Crystal record: Ag5HgSn2 (Pm)

The starting structure is that of Ag3Sn (Pmmn), with 1/6 of the Ag replaced by Hg in one ordered arrangement.

Method
Structure relaxed by r2SCAN in our DFT code. Relaxed separately: PBEsol (our DFT code), the machine-learned potential PET-OMat-S and BLYP (VASP).

Computing times, on virtual CPUs of a shared Intel Xeon (Granite Rapids) server
Method | k-points | One run
r2SCAN (our DFT code) | 7×8×7 | 61 s on 12 CPUs
r2SCAN (VASP) | 7×8×7 | not given
PBEsol (our DFT code) | 7×8×7 | 97 s on 6 CPUs
BLYP (VASP) | 7×8×7 | not given
r2SCAN+SOC (our DFT code) | 7×8×7 | 4.7 min on 8 CPUs
PET-OMat-S | n/a | under 1 s on 1 CPU
One run is the wall time to compute the 8-atom cell from scratch, at fixed geometry with those k-points, plus any analysis of its bands, orbitals and charges, which differs between methods.

The density of states is a broadened average over interpolated bands, and can be 20% or more from the value at the Fermi level itself. A review of the runs doubts the density of states from r2SCAN (our DFT code) and r2SCAN+SOC (our DFT code), as the k-mesh, or the interpolation on it, may be too coarse.

Structure
Monoclinic, Pm (No. 6), with a = 5.425 Å, b = 4.770 Å, c = 6.093 Å, β = 90.2°
Ag 1b (0.317, 1/2, 0.996), 1a (0.687, 0, 0.497), 1b (0.815, 1/2, 0.759), 1a (0.163, 0, 0.247), 1b (0.851, 1/2, 0.254)
Sn 1a (0.661, 0, 0.017), 1b (0.352, 1/2, 0.486)
Hg 1a (0.153, 0, 0.745)

Properties
Method | Formation energy (eV/atom) | Bulk modulus (GPa) | Density of states within 0.4 eV of E_F (states/eV per atom)
r2SCAN | 0.059 | n/a | 0.24
PBEsol | −0.020 | n/a | 0.25
PET-OMat-S | 0.018 | 63 | n/a
BLYP | n/a | n/a | 0.33

Stability
At 0 K, PET-OMat-S finds no imaginary vibration in a supercell of 64 atoms. In r2SCAN it is unstable against its elements.